Relaxed structures: Co2Ga2S5

In Co2Ga2S5, every Co atom was replaced by Mn or Zn. Each began in the structure of Co2Ga2S5, and the atoms and the lattice relaxed within its symmetry.

Mn2Ga2S5 (P63/mmc), spin-polarized, not the ground state, relaxed in r2SCAN+rVV10 (VASP):
{"group": "P6_3/mmc", "cell": {"a": 3.679, "c": 30.648}, "sites": [["Ga", "4f", "1/3", "2/3", 0.5844], ["Mn", "4e", 0, 0, 0.1996], ["S", "2c", "1/3", "2/3", 0.25], ["S", "4f", "1/3", "2/3", 0.0519], ["S", "4f", "1/3", "2/3", 0.6559]]}

Mn2Ga2S5 (P63/mmc), spin-polarized, not the ground state, relaxed in rev-vdW-DF2 (VASP):
{"group": "P6_3/mmc", "cell": {"a": 3.638, "c": 30.168}, "sites": [["Ga", "4f", "1/3", "2/3", 0.5863], ["Mn", "4e", 0, 0, 0.2032], ["S", "2c", "1/3", "2/3", 0.25], ["S", "4f", "1/3", "2/3", 0.0516], ["S", "4f", "1/3", "2/3", 0.6605]]}

Zn2Ga2S5 (P63/mmc), unstable to distortion according to a learned potential, relaxed in r2SCAN+rVV10 (VASP):
{"group": "P6_3/mmc", "cell": {"a": 3.647, "c": 30.118}, "sites": [["Ga", "4f", "1/3", "2/3", 0.5867], ["S", "2c", "1/3", "2/3", 0.25], ["S", "4f", "1/3", "2/3", 0.053], ["S", "4f", "1/3", "2/3", 0.6593], ["Zn", "4e", 0, 0, 0.2007]]}

Zn2Ga2S5 (P63/mmc), unstable to distortion according to a learned potential, relaxed in rev-vdW-DF2 (VASP):
{"group": "P6_3/mmc", "cell": {"a": 3.674, "c": 30.165}, "sites": [["Ga", "4f", "1/3", "2/3", 0.5861], ["S", "2c", "1/3", "2/3", 0.25], ["S", "4f", "1/3", "2/3", 0.052], ["S", "4f", "1/3", "2/3", 0.6594], ["Zn", "4e", 0, 0, 0.2005]]}

Mn2Ga2S5 (P63/mmc), held on the lattice of Co2Ga2S5, spin-polarized, relaxed in r2SCAN+rVV10 (VASP):
{"group": "P6_3/mmc", "cell": {"a": 3.556, "c": 28.828}, "sites": [["Ga", "4f", "1/3", "2/3", 0.5787], ["Mn", "4e", 0, 0, 0.1983], ["S", "2c", "1/3", "2/3", 0.25], ["S", "4f", "1/3", "2/3", 0.0442], ["S", "4f", "1/3", "2/3", 0.6531]]}

Mn2Ga2S5 (P63/mmc), held on the lattice of Co2Ga2S5, spin-polarized, relaxed in rev-vdW-DF2 (VASP):
{"group": "P6_3/mmc", "cell": {"a": 3.546, "c": 28.746}, "sites": [["Ga", "4f", "1/3", "2/3", 0.5825], ["Mn", "4e", 0, 0, 0.2026], ["S", "2c", "1/3", "2/3", 0.25], ["S", "4f", "1/3", "2/3", 0.0458], ["S", "4f", "1/3", "2/3", 0.6594]]}
